Relaxed structures: In3Ga4PAs6

One point defect at a time was put into In3Ga4PAs6: Ga vacancy (site 4 of 4); Ga-on-As antisite (site 2 of 6); Ga-on-In antisite (next to 3 As and 1 P). The perfect cell has 28 atoms. Its lattice was held, and the atoms relaxed.

In3Ga4PAs6 (P1), relaxed in r2SCAN:
28
Lattice="0 -8.2344 0 8.9928 -2.0586 0.0011 -3.7853 4.1172 9.3441" pbc="T T T"
As 7.781 -8.233 0.269
As 7.781 -4.116 0.269
Ga 3.249 -6.176 1.419
Ga 3.249 -2.059 1.419
As 1.877 -4.117 1.723
As 1.877 0 1.723
In 6.606 -8.235 2.623
In 6.606 -4.117 2.623
P 5.124 -6.176 2.87
P 5.124 -2.059 2.87
Ga 0.882 -4.117 3.992
Ga 0.882 0 3.992
As -0.449 -6.175 4.42
As -0.449 -2.058 4.42
In 4.279 -6.177 5.272
In 4.279 -2.059 5.272
As 2.725 -4.118 5.589
As 2.725 -0.001 5.589
Ga -1.383 -2.058 6.713
Ga -1.383 2.059 6.713
As -2.733 -4.116 7.023
As -2.733 0.001 7.023
In 1.878 -4.118 8.056
In 1.878 -0.001 8.056
As 0.332 -2.06 8.466
As 0.332 2.058 8.466
Ga -3.654 -4.116 9.316
Ga -3.654 0.001 9.316

In3Ga4PAs6 (P1), relaxed in PBEsol:
28
Lattice="0 -8.2186 0 8.9613 -2.0546 0.001 -3.7721 4.1093 9.3199" pbc="T T T"
As 7.754 -8.217 0.272
As 7.754 -4.108 0.272
Ga 3.238 -6.164 1.419
Ga 3.238 -2.055 1.419
As 1.872 -4.109 1.718
As 1.872 0 1.718
In 6.58 -8.219 2.618
In 6.58 -4.11 2.618
P 5.109 -6.164 2.865
P 5.109 -2.055 2.865
Ga 0.874 -4.109 3.977
Ga 0.874 0 3.977
As -0.45 -6.163 4.407
As -0.45 -2.054 4.407
In 4.264 -6.165 5.257
In 4.264 -2.056 5.257
As 2.715 -4.11 5.574
As 2.715 -0.001 5.574
Ga -1.378 -2.054 6.695
Ga -1.378 2.055 6.695
As -2.724 -4.108 7.003
As -2.724 0.001 7.003
In 1.874 -4.111 8.036
In 1.874 -0.002 8.036
As 0.333 -2.056 8.445
As 0.333 2.053 8.445
Ga -3.642 -4.108 9.29
Ga -3.642 0.001 9.29

In3Ga4PAs6 (P1), relaxed in r2SCAN+rVV10:
28
Lattice="0 -8.2014 0 8.9585 -2.0504 0.0016 -3.7703 4.1007 9.3076" pbc="T T T"
As 7.755 -8.2 0.267
As 7.755 -4.1 0.267
Ga 3.233 -6.151 1.416
Ga 3.233 -2.051 1.416
As 1.869 -4.1 1.717
As 1.869 0 1.717
In 6.582 -8.202 2.612
In 6.582 -4.101 2.612
P 5.104 -6.151 2.858
P 5.104 -2.05 2.858
Ga 0.876 -4.101 3.975
Ga 0.876 0 3.975
As -0.448 -6.151 4.403
As -0.448 -2.05 4.403
In 4.264 -6.152 5.253
In 4.264 -2.051 5.253
As 2.713 -4.101 5.567
As 2.713 -0.001 5.567
Ga -1.376 -2.05 6.686
Ga -1.376 2.051 6.686
As -2.72 -4.1 6.995
As -2.72 0.001 6.995
In 1.872 -4.102 8.026
In 1.872 -0.001 8.026
As 0.329 -2.051 8.436
As 0.329 2.05 8.436
Ga -3.638 -4.1 9.278
Ga -3.638 0.001 9.278

A neutral Ga vacancy (site 4 of 4) in In3Ga4PAs6 (P1), 28-atom cell, spin-polarized, relaxed in r2SCAN:
27
Lattice="0 -8.2344 0 8.9928 -2.0586 0.0011 -3.7853 4.1172 9.3441" pbc="T T T"
As 7.762 -8.264 0.226
As 7.761 -4.097 0.251
Ga 3.246 -6.17 1.428
Ga 3.259 -2.064 1.357
As 1.856 -4.116 1.719
As 1.883 0.003 1.736
In 6.638 -8.236 2.639
In 6.628 -4.112 2.641
P 5.137 -6.175 2.881
P 5.12 -2.055 2.858
Ga 0.873 -4.158 4.014
Ga 0.866 0.048 4.021
As -0.413 -2.053 4.441
As -0.494 -6.168 4.503
In 4.374 -6.188 5.327
In 4.341 -2.047 5.317
As 2.754 -4.128 5.607
As 2.742 0.013 5.606
Ga -1.383 -2.063 6.738
As -2.579 -4.186 7.039
As -2.611 0.048 7.032
In 1.784 -4.225 8.05
In 1.8 0.112 8.056
As -0.015 2.06 8.269
As 0.359 -2.05 8.476
Ga -3.616 -4.126 9.29
Ga -3.664 -0.004 9.267

A neutral Ga vacancy (site 4 of 4) in In3Ga4PAs6 (P1), 28-atom cell, spin-polarized, relaxed in PBEsol:
27
Lattice="0 -8.2186 0 8.9613 -2.0546 0.001 -3.7721 4.1093 9.3199" pbc="T T T"
As 7.729 -8.255 0.218
As 7.722 -4.088 0.249
Ga 3.239 -2.059 1.337
Ga 3.238 -6.158 1.43
As 1.833 -4.108 1.712
As 1.863 0.007 1.737
In 6.608 -4.104 2.644
In 6.665 -8.224 2.653
P 5.108 -2.041 2.836
P 5.134 -6.176 2.878
Ga 0.862 -4.174 4.006
Ga 0.835 0.073 4.013
As -0.407 -2.052 4.443
As -0.531 -6.151 4.621
In 4.391 -6.193 5.325
In 4.354 -2.038 5.304
As 2.766 -4.127 5.589
As 2.73 0.012 5.587
Ga -1.422 -2.056 6.729
As -2.499 -4.261 7.02
As -2.537 0.135 6.997
In 1.77 -4.227 8.019
In 1.776 0.131 8.029
As -0.104 2.068 8.187
As 0.348 -2.044 8.448
Ga -3.599 -4.123 9.245
Ga -3.653 -0.006 9.203

A neutral Ga vacancy (site 4 of 4) in In3Ga4PAs6 (P1), 28-atom cell, spin-polarized, relaxed in r2SCAN+rVV10:
27
Lattice="0 -8.2014 0 8.9585 -2.0504 0.0016 -3.7703 4.1007 9.3076" pbc="T T T"
As 7.732 -8.237 0.216
As 7.728 -4.082 0.247
Ga 3.232 -6.145 1.426
Ga 3.235 -2.055 1.352
As 1.837 -4.101 1.713
As 1.866 0.006 1.734
In 6.642 -8.205 2.635
In 6.607 -4.096 2.633
P 5.103 -2.042 2.838
P 5.123 -6.157 2.868
Ga 0.864 -4.153 4
Ga 0.848 0.062 4.01
As -0.408 -2.046 4.429
As -0.513 -6.139 4.548
In 4.375 -6.172 5.312
In 4.339 -2.035 5.298
As 2.753 -4.115 5.581
As 2.729 0.013 5.582
Ga -1.393 -2.052 6.715
As -2.535 -4.205 7.009
As -2.57 0.087 6.996
In 1.775 -4.21 8.012
In 1.786 0.119 8.022
As -0.05 2.057 8.223
As 0.353 -2.041 8.443
Ga -3.598 -4.115 9.243
Ga -3.65 -0.006 9.21

A neutral Ga-on-As antisite (site 2 of 6) in In3Ga4PAs6 (P1), 28-atom cell, relaxed in r2SCAN:
28
Lattice="0 -8.2344 0 8.9928 -2.0586 0.0011 -3.7853 4.1172 9.3441" pbc="T T T"
Ga 7.865 -8.238 0.24
As 7.798 -4.113 0.261
Ga 3.236 -6.161 1.438
Ga 3.279 -2.094 1.42
As 1.872 -4.107 1.74
As 1.924 -0.034 1.727
In 6.521 -8.257 2.528
In 6.622 -4.14 2.616
P 5.103 -6.17 2.894
P 5.117 -2.104 2.9
Ga 0.887 -4.115 4.009
Ga 0.888 0.004 3.971
As -0.465 -6.169 4.329
As -0.438 -2.055 4.418
In 4.269 -6.171 5.303
In 4.246 -2.081 5.292
As 2.715 0 5.588
As 2.694 -4.134 5.683
Ga -1.365 2.068 6.646
Ga -1.401 -2.043 6.693
As -2.713 -4.125 7.015
As -2.724 0.034 6.992
In 1.885 0.01 8.059
In 1.843 -4.08 8.204
As 0.312 2.058 8.447
As 0.283 -2.018 8.472
Ga -3.599 -4.112 9.333
Ga -3.63 0.002 9.285

A neutral Ga-on-As antisite (site 2 of 6) in In3Ga4PAs6 (P1), 28-atom cell, relaxed in PBEsol:
28
Lattice="0 -8.2186 0 8.9613 -2.0546 0.001 -3.7721 4.1093 9.3199" pbc="T T T"
Ga 7.846 -8.222 0.244
As 7.767 -4.105 0.263
Ga 3.224 -6.148 1.437
Ga 3.274 -2.091 1.42
As 1.866 -4.096 1.736
As 1.92 -0.034 1.72
In 6.501 -8.236 2.515
In 6.595 -4.13 2.612
P 5.089 -6.158 2.889
P 5.108 -2.095 2.897
Ga 0.883 -4.105 3.998
Ga 0.878 0.008 3.956
As -0.469 -6.154 4.311
As -0.438 -2.049 4.405
In 4.253 -6.16 5.287
In 4.228 -2.082 5.276
As 2.705 -0.002 5.572
As 2.681 -4.13 5.676
Ga -1.357 2.064 6.624
Ga -1.401 -2.037 6.674
As -2.705 -4.119 6.994
As -2.719 0.036 6.974
In 1.877 0.006 8.037
In 1.846 -4.077 8.192
As 0.311 2.052 8.425
As 0.283 -2.02 8.45
Ga -3.587 -4.11 9.304
Ga -3.617 0.007 9.263

A neutral Ga-on-As antisite (site 2 of 6) in In3Ga4PAs6 (P1), 28-atom cell, relaxed in r2SCAN+rVV10:
28
Lattice="0 -8.2014 0 8.9585 -2.0504 0.0016 -3.7703 4.1007 9.3076" pbc="T T T"
Ga 7.843 -8.205 0.235
As 7.772 -4.096 0.258
Ga 3.22 -6.135 1.435
Ga 3.267 -2.085 1.416
As 1.866 -4.087 1.738
As 1.917 -0.033 1.72
In 6.497 -8.221 2.511
In 6.6 -4.123 2.604
P 5.083 -6.143 2.882
P 5.1 -2.094 2.889
Ga 0.882 -4.097 3.996
Ga 0.881 0.005 3.953
As -0.465 -6.143 4.307
As -0.437 -2.046 4.402
In 4.253 -6.146 5.285
In 4.229 -2.075 5.273
As 2.702 -0.001 5.564
As 2.679 -4.119 5.669
Ga -1.358 2.058 6.615
Ga -1.396 -2.034 6.667
As -2.7 -4.11 6.985
As -2.714 0.034 6.965
In 1.88 0.009 8.029
In 1.837 -4.067 8.182
As 0.28 -2.01 8.441
As 0.307 2.048 8.413
Ga -3.583 -4.098 9.292
Ga -3.611 0.002 9.253

A neutral Ga-on-In antisite (next to 3 As and 1 P) in In3Ga4PAs6 (P1), 28-atom cell, relaxed in r2SCAN:
28
Lattice="0 -8.2344 0 8.9928 -2.0586 0.0011 -3.7853 4.1172 9.3441" pbc="T T T"
As 7.759 -8.223 0.292
As 7.746 -4.127 0.285
Ga 3.27 -6.176 1.44
Ga 3.255 -2.06 1.41
As 1.882 -4.119 1.714
As 1.875 0.002 1.695
In 6.587 -8.216 2.657
In 6.616 -4.136 2.673
P 5.133 -2.064 2.867
P 5.081 -6.171 3.011
Ga 0.925 -4.138 4.003
Ga 0.923 0.02 3.993
As -0.442 -6.175 4.424
As -0.394 -2.06 4.447
Ga 4.265 -6.175 5.259
In 4.279 -2.06 5.267
As 2.817 -4.21 5.57
As 2.816 0.093 5.564
Ga -1.409 -2.078 6.716
Ga -1.426 2.078 6.698
As 6.143 -6.173 6.943
As -2.738 -0.002 7.023
In 1.896 -4.134 8.026
In 1.869 0.015 8.016
As 0.307 2.071 8.442
As 0.343 -2.071 8.457
Ga -3.692 -4.118 9.297
Ga -3.666 0.002 9.316

A neutral Ga-on-In antisite (next to 3 As and 1 P) in In3Ga4PAs6 (P1), 28-atom cell, relaxed in PBEsol:
28
Lattice="0 -8.2186 0 8.9613 -2.0546 0.001 -3.7721 4.1093 9.3199" pbc="T T T"
As 7.731 -8.207 0.295
As 7.717 -4.118 0.286
Ga 3.262 -6.163 1.439
Ga 3.246 -2.056 1.411
As 1.877 -4.111 1.708
As 1.871 0.002 1.689
In 6.56 -8.2 2.651
In 6.592 -4.129 2.668
P 5.119 -2.061 2.863
P 5.068 -6.158 3.004
Ga 0.917 -4.129 3.989
Ga 0.915 0.02 3.979
As -0.443 -6.163 4.411
As -0.394 -2.055 4.435
Ga 4.253 -6.163 5.245
In 4.263 -2.057 5.252
As 2.805 0.092 5.549
As 2.806 -4.202 5.554
Ga -1.405 -2.075 6.699
Ga -1.421 2.075 6.68
As 6.121 -6.161 6.924
As -2.73 -0.002 7.002
In 1.892 -4.126 8.005
In 1.863 0.015 7.994
As 0.344 -2.068 8.436
As 0.309 2.067 8.423
Ga -3.68 -4.111 9.272
Ga -3.655 0.003 9.29

A neutral Ga-on-In antisite (next to 3 As and 1 P) in In3Ga4PAs6 (P1), 28-atom cell, relaxed in r2SCAN+rVV10:
28
Lattice="0 -8.2014 0 8.9585 -2.0504 0.0016 -3.7703 4.1007 9.3076" pbc="T T T"
As 7.733 -8.19 0.29
As 7.718 -4.11 0.283
Ga 3.256 -6.15 1.437
Ga 3.24 -2.052 1.407
As 1.873 -4.102 1.708
As 1.867 0.002 1.689
In 6.563 -8.182 2.645
In 6.595 -4.12 2.663
P 5.114 -2.057 2.854
P 5.062 -6.145 3
Ga 0.92 -4.121 3.987
Ga 0.917 0.02 3.977
As -0.441 -6.15 4.407
As -0.39 -2.051 4.432
Ga 4.25 -6.15 5.24
In 4.263 -2.052 5.247
As 2.805 -4.194 5.548
As 2.804 0.093 5.542
Ga -1.403 -2.071 6.691
Ga -1.42 2.07 6.671
As 6.12 -6.148 6.915
As -2.726 -0.002 6.994
In 1.89 -4.117 7.996
In 1.861 0.016 7.985
As 0.34 -2.064 8.427
As 0.304 2.064 8.412
Ga -3.676 -4.102 9.259
Ga -3.65 0.003 9.276
